Relaxed structures: Co3Sn2Se2

In Co3Sn2Se2, one Se atom in 8 was replaced by Te or I. All runs used one cell of 28 atoms, in which the atoms and the lattice relaxed.

Co3Sn2Se2 (R-3m), spin-polarized, relaxed in PBEsol:
{"group": "R-3m", "cell": {"a": 5.346, "c": 13.588}, "sites": [["Co", "9d", 0, 0.5, 0.5], ["Se", "6c", 0, 0, 0.2873], ["Sn", "3a", 0, 0, 0], ["Sn", "3b", 0, 0, 0.5]]}

Te substituting for Se in Co3Sn2Se2 (R-3m), 1 in 8, spin-polarized, relaxed in PBEsol:
{"group": "R3m", "cell": {"a": 10.714, "c": 13.731}, "sites": [["Co", "9b", 0.0835, 0.1671, 0.1663], ["Co", "9b", 0.168, 0.084, 0.8403], ["Co", "18c", 0.0006, 0.2507, 0.4985], ["Se", "3a", 0, 0, 0.2848], ["Se", "9b", 0.001, 0.5005, 0.713], ["Se", "9b", 0.0053, 0.5027, 0.2879], ["Sn", "3a", 0, 0, 0.0007], ["Sn", "3a", 0, 0, 0.4915], ["Sn", "9b", 0.0012, 0.5006, 0.501], ["Sn", "9b", 0.0041, 0.5021, 0.9999], ["Te", "3a", 0, 0, 0.7069]]}

I substituting for Se in Co3Sn2Se2 (R-3m), 1 in 8, spin-polarized, relaxed in PBEsol:
{"group": "R3m", "cell": {"a": 10.745, "c": 13.745}, "sites": [["Co", "9b", 0.0838, 0.1675, 0.166], ["Co", "9b", 0.1676, 0.0838, 0.8438], ["Co", "18c", 0.001, 0.2507, 0.4977], ["I", "3a", 0, 0, 0.7087], ["Se", "3a", 0, 0, 0.2842], ["Se", "9b", 0.0018, 0.5009, 0.7129], ["Se", "9b", 0.0076, 0.5038, 0.2877], ["Sn", "3a", 0, 0, 0.0024], ["Sn", "3a", 0, 0, 0.4871], ["Sn", "9b", 0.0005, 0.5003, 0.5017], ["Sn", "9b", 0.0103, 0.5052, 0.9982]]}
